Computed properties of W2Co3Ni2 (I4mm)

W2Co3Ni2 was built from Fe2Co3Ni2 (Fmm2; itself made from Fe by substitution) by replacing Fe by W.

How was it computed?
We optimised the atoms and lattice with plane-wave PBE, keeping the symmetry. We then ran r2SCAN on the result. For comparison we relaxed it with the machine-learned potential PET-OMat-S.

Computing times, on virtual CPUs of a shared Intel Xeon (Granite Rapids) server
Method | k-points | One run
PBE | 14×14×14 | 94 s on 16 CPUs
r2SCAN | 14×14×14 | 4.7 min on 8 CPUs
PET-OMat-S | n/a | under 1 s on 1 CPU
One run is the wall time to compute the 7-atom cell from scratch, at fixed geometry with those k-points, plus any analysis of its bands, orbitals and charges, which differs between methods.

The density of states is a broadened average over interpolated bands, and can be 20% or more from the value at the Fermi level itself. Bulk W2Co3Ni2 was computed with parallel spins. At its relaxed geometry under PBE, the lower of two antiparallel starts ends within 15 meV per magnetic atom, so the true order is left open.

Where are the atoms?
{"space_group": "I4mm (No. 107)", "abc_angstrom": [2.644, 2.644, 24.957], "angles": [90, 90, 90], "sites": [["W", "2a", 0, 0, 0.8477], ["W", "2a", 0, 0, 0.4397], ["Co", "2a", 0, 0, 0.0133], ["Co", "2a", 0, 0, 0.5776], ["Co", "2a", 0, 0, 0.1414], ["Ni", "2a", 0, 0, 0.7062], ["Ni", "2a", 0, 0, 0.2741]]}

What does the calculation predict?
Property | PBE | PET-OMat-S | r2SCAN
Formation energy (eV/atom) | 0.085 | 0.092 | n/a
Spin moment per atom (μB) | 0.73 | n/a | 0.85
Volume per atom (Å³) | 12.46 | 12.41 | n/a
Bulk modulus (GPa) | n/a | 223 | n/a
Density of states at E_F (states/eV per atom) | 1.05 | n/a | 0.93

It has no band gap in PBE, and the states at the Fermi level are mainly Co d and Ni d. The force field EAM has no result, as it relaxes the crystal to another structure.

What is known of its stability?
At 0 K, PET-OMat-S finds no imaginary vibration at the zone centre. In PBE it is unstable against its elements.